Relaxed structures: TiPtS4

In TiPtS4, every Ti atom was replaced by Zr, Sn or Hf. Each began in the structure of TiPtS4, and the atoms and the lattice relaxed within its symmetry.

ZrPtS4 (I41md), relaxed in r2SCAN:
{"group": "I4_1md", "cell": {"a": 8.065, "c": 7.665}, "sites": [["Pt", "4a", 0, 0, 0.7522], ["S", "8b", 0, 0.3023, 0.7559], ["S", "8b", 0, 0.3109, 0.2346], ["Zr", "4a", 0, 0, 0.247]]}

ZrPtS4 (I41md), relaxed in PBEsol:
{"group": "I4_1md", "cell": {"a": 7.952, "c": 7.677}, "sites": [["Pt", "4a", 0, 0, 0.7515], ["S", "8b", 0, 0.3036, 0.7563], ["S", "8b", 0, 0.312, 0.2342], ["Zr", "4a", 0, 0, 0.2477]]}

SnPtS4 (I41md), unstable to distortion according to a learned potential, relaxed in PBEsol:
{"group": "I4_1md", "cell": {"a": 8.108, "c": 7.521}, "sites": [["Pt", "4a", 0, 0, 0.7497], ["S", "8b", 0, 0.3053, 0.7579], ["S", "8b", 0, 0.313, 0.2341], ["Sn", "4a", 0, 0, 0.2465]]}

HfPtS4 (I41md), relaxed in PBEsol:
{"group": "I4_1md", "cell": {"a": 7.973, "c": 7.562}, "sites": [["Hf", "4a", 0, 0, 0.2463], ["Pt", "4a", 0, 0, 0.7514], ["S", "8b", 0, 0.3032, 0.7546], ["S", "8b", 0, 0.3095, 0.2367]]}

SnPtS4 (I41md), held on the lattice of TiPtS4, relaxed in r2SCAN:
{"group": "I4_1md", "cell": {"a": 7.953, "c": 7.235}, "sites": [["Pt", "4a", 0, 0, 0.7491], ["S", "8b", 0, 0.301, 0.7555], ["S", "8b", 0, 0.3087, 0.2368], ["Sn", "4a", 0, 0, 0.2465]]}

SnPtS4 (I41md), held on the lattice of TiPtS4, relaxed in PBEsol:
{"group": "I4_1md", "cell": {"a": 7.996, "c": 6.983}, "sites": [["Pt", "4a", 0, 0, 0.748], ["S", "8b", 0, 0.2975, 0.7558], ["S", "8b", 0, 0.3065, 0.2361], ["Sn", "4a", 0, 0, 0.2484]]}
